Relaxed structures: Pt3Ni

Films of Pt3Ni with (100) faces were cut to different thicknesses. Each has the bulk's composition, and bare surfaces. The in-plane lattice was held at the bulk's, and all atoms relaxed.

Pt3Ni (I4/mmm), spin-polarized, relaxed in PBEsol:
{"group": "I4/mmm", "cell": {"a": 3.827, "c": 7.641}, "sites": [["Ni", "2a", 0, 0, 0], ["Pt", "2b", 0, 0, 0.5], ["Pt", "4d", 0, 0.5, 0.25]]}

The (100) surface of Pt3Ni (I4/mmm), 3.8 Å film, spin-polarized, relaxed in PBEsol:
8
Lattice="3.8271 0 0 0 7.6414 0 0 0 14.9136" pbc="T T F"
Pt 0 1.846 6.543
Pt 0 5.795 6.543
Pt 1.914 0 6.568
Ni 1.914 3.821 6.607
Ni 0 0 8.307
Pt 0 3.821 8.345
Pt 1.914 1.975 8.371
Pt 1.914 5.667 8.371

The (100) surface of Pt3Ni (I4/mmm), 5.7 Å film, spin-polarized, relaxed in PBEsol:
12
Lattice="3.8271 0 0 0 7.6414 0 0 0 16.8271" pbc="T T F"
Pt 1.914 0 6.549
Pt 0 1.875 6.548
Pt 0 5.767 6.548
Ni 1.914 3.821 6.638
Ni 0 0 8.414
Pt 1.914 1.932 8.414
Pt 0 3.821 8.414
Pt 1.914 5.709 8.414
Ni 1.914 3.821 10.189
Pt 1.914 0 10.279
Pt 0 1.875 10.279
Pt 0 5.767 10.279

The (100) surface of Pt3Ni (I4/mmm), 7.7 Å film, spin-polarized, relaxed in PBEsol:
16
Lattice="3.8271 0 0 0 7.6414 0 0 0 18.7407" pbc="T T F"
Pt 1.914 0 6.539
Pt 0 1.873 6.551
Pt 0 5.769 6.551
Ni 1.914 3.821 6.65
Ni 0 0 8.429
Pt 1.914 1.916 8.424
Pt 0 3.821 8.394
Pt 1.914 5.725 8.424
Pt 1.914 0 10.347
Pt 0 1.904 10.316
Ni 1.914 3.821 10.312
Pt 0 5.737 10.316
Ni 0 0 12.09
Pt 1.914 1.948 12.19
Pt 0 3.821 12.202
Pt 1.914 5.693 12.19
